Relaxed structures: MgTaPt2

In MgTaPt2, a fraction x of the Ta atoms was replaced by Nb. Every composition used one cell of 12 atoms with 3 of these sites, and the atoms and the lattice relaxed.

MgTaPt2 (started in P4/mmm), relaxed in MS-PBEl (VASP):
{"group": "Cmmm", "cell": {"a": 4.047, "b": 4.048, "c": 7.675}, "sites": [["Mg", "2a", 0, 0, 0], ["Pt", "4l", 0, 0.5, 0.2501], ["Ta", "2d", 0, 0, 0.5]]}

MgTaPt2 (started in P4/mmm), relaxed in r2SCAN+SOC (our DFT code):
{"group": "Cmmm", "cell": {"a": 4.065, "b": 4.066, "c": 7.645}, "sites": [["Mg", "2a", 0, 0, 0], ["Pt", "4l", 0, 0.5, 0.2478], ["Ta", "2d", 0, 0, 0.5]]}

MgTaPt2 (started in P4/mmm), relaxed in HSEsol (our DFT code):
{"group": "Cmmm", "cell": {"a": 4.027, "b": 4.028, "c": 7.608}, "sites": [["Mg", "2a", 0, 0, 0], ["Pt", "4l", 0, 0.5, 0.2475], ["Ta", "2d", 0, 0, 0.5]]}

Mg3Ta2NbPt6 (Cmmm), relaxed in PBEsol (our DFT code):
{"group": "Cmmm", "cell": {"a": 4.049, "b": 12.152, "c": 7.637}, "sites": [["Mg", "2a", 0, 0, 0], ["Mg", "4i", 0, 0.3331, 0], ["Nb", "2d", 0, 0, 0.5], ["Pt", "4l", 0, 0.5, 0.2475], ["Pt", "8n", 0, 0.1671, 0.2496], ["Ta", "4j", 0, 0.335, 0.5]]}

Mg3Ta2NbPt6 (Cmmm), relaxed in LDA (VASP):
{"group": "Cmmm", "cell": {"a": 4.024, "b": 12.082, "c": 7.577}, "sites": [["Mg", "2a", 0, 0, 0], ["Mg", "4i", 0, 0.3332, 0], ["Nb", "2d", 0, 0, 0.5], ["Pt", "4l", 0, 0.5, 0.2462], ["Pt", "8n", 0, 0.167, 0.2479], ["Ta", "4j", 0, 0.3348, 0.5]]}

Mg3Ta2NbPt6 (Cmmm), relaxed in MS-PBEl (VASP):
{"group": "Cmmm", "cell": {"a": 4.049, "b": 12.154, "c": 7.665}, "sites": [["Mg", "2a", 0, 0, 0], ["Mg", "4i", 0, 0.3332, 0], ["Nb", "2d", 0, 0, 0.5], ["Pt", "4l", 0, 0.5, 0.2482], ["Pt", "8n", 0, 0.1671, 0.2503], ["Ta", "4j", 0, 0.3349, 0.5]]}

Mg3Ta2NbPt6 (Cmmm), relaxed in r2SCAN+SOC (our DFT code):
{"group": "Cmmm", "cell": {"a": 4.066, "b": 12.206, "c": 7.639}, "sites": [["Mg", "2a", 0, 0, 0], ["Mg", "4i", 0, 0.3331, 0], ["Nb", "2d", 0, 0, 0.5], ["Pt", "4l", 0, 0.5, 0.2453], ["Pt", "8n", 0, 0.1672, 0.2481], ["Ta", "4j", 0, 0.3353, 0.5]]}

Mg3Ta2NbPt6 (Cmmm), relaxed in HSE06 (our DFT code):
{"group": "Cmmm", "cell": {"a": 4.058, "b": 12.183, "c": 7.642}, "sites": [["Mg", "2a", 0, 0, 0], ["Mg", "4i", 0, 0.3331, 0], ["Nb", "2d", 0, 0, 0.5], ["Pt", "4l", 0, 0.5, 0.2453], ["Pt", "8n", 0, 0.1671, 0.2482], ["Ta", "4j", 0, 0.336, 0.5]]}

Mg3Ta2NbPt6 (Cmmm), relaxed in HSEsol (our DFT code):
{"group": "Cmmm", "cell": {"a": 4.028, "b": 12.091, "c": 7.596}, "sites": [["Mg", "2a", 0, 0, 0], ["Mg", "4i", 0, 0.3331, 0], ["Nb", "2d", 0, 0, 0.5], ["Pt", "4l", 0, 0.5, 0.2455], ["Pt", "8n", 0, 0.1671, 0.2481], ["Ta", "4j", 0, 0.3357, 0.5]]}

Mg3TaNb2Pt6 (Cmmm), relaxed in PBEsol (our DFT code):
{"group": "Cmmm", "cell": {"a": 4.048, "b": 12.156, "c": 7.63}, "sites": [["Mg", "2b", 0, 0.5, 0], ["Mg", "4i", 0, 0.1665, 0], ["Nb", "4j", 0, 0.1684, 0.5], ["Pt", "4k", 0, 0, 0.2499], ["Pt", "8n", 0, 0.3337, 0.2478], ["Ta", "2c", 0, 0.5, 0.5]]}

Mg3TaNb2Pt6 (Cmmm), relaxed in MS-PBEl (VASP):
{"group": "Cmmm", "cell": {"a": 4.051, "b": 12.163, "c": 7.658}, "sites": [["Mg", "2b", 0, 0.5, 0], ["Mg", "4i", 0, 0.1665, 0], ["Nb", "4j", 0, 0.1681, 0.5], ["Pt", "4k", 0, 0, 0.2503], ["Pt", "8n", 0, 0.3337, 0.2483], ["Ta", "2c", 0, 0.5, 0.5]]}

Mg3TaNb2Pt6 (Cmmm), relaxed in HSE06 (our DFT code):
{"group": "Cmmm", "cell": {"a": 4.054, "b": 12.181, "c": 7.642}, "sites": [["Mg", "2b", 0, 0.5, 0], ["Mg", "4i", 0, 0.1664, 0], ["Nb", "4j", 0, 0.1689, 0.5], ["Pt", "4k", 0, 0, 0.2484], ["Pt", "8n", 0, 0.3337, 0.2459], ["Ta", "2c", 0, 0.5, 0.5]]}

MgNbPt2 (Cmmm), relaxed in r2SCAN (our DFT code):
{"group": "Cmmm", "cell": {"a": 4.07, "b": 4.073, "c": 7.638}, "sites": [["Mg", "2a", 0, 0, 0], ["Nb", "2d", 0, 0, 0.5], ["Pt", "4l", 0, 0.5, 0.2456]]}

MgNbPt2 (Cmmm), relaxed in PBEsol (our DFT code):
{"group": "Cmmm", "cell": {"a": 4.046, "b": 4.048, "c": 7.634}, "sites": [["Mg", "2a", 0, 0, 0], ["Nb", "2d", 0, 0, 0.5], ["Pt", "4l", 0, 0.5, 0.2479]]}

MgNbPt2 (Cmmm), relaxed in LDA (VASP):
{"group": "Cmmm", "cell": {"a": 4.021, "b": 4.024, "c": 7.573}, "sites": [["Mg", "2a", 0, 0, 0], ["Nb", "2d", 0, 0, 0.5], ["Pt", "4l", 0, 0.5, 0.2465]]}

MgNbPt2 (Cmmm), relaxed in MS-PBEl (VASP):
{"group": "Cmmm", "cell": {"a": 4.051, "b": 4.055, "c": 7.657}, "sites": [["Mg", "2a", 0, 0, 0], ["Nb", "2d", 0, 0, 0.5], ["Pt", "4l", 0, 0.5, 0.2482]]}

MgNbPt2 (Cmmm), relaxed in r2SCAN+SOC (our DFT code):
{"group": "Cmmm", "cell": {"a": 4.066, "b": 4.069, "c": 7.637}, "sites": [["Mg", "2a", 0, 0, 0], ["Nb", "2d", 0, 0, 0.5], ["Pt", "4l", 0, 0.5, 0.2456]]}

MgNbPt2 (Cmmm), relaxed in HSE06 (our DFT code):
{"group": "Cmmm", "cell": {"a": 4.051, "b": 4.054, "c": 7.649}, "sites": [["Mg", "2a", 0, 0, 0], ["Nb", "2d", 0, 0, 0.5], ["Pt", "4l", 0, 0.5, 0.2462]]}
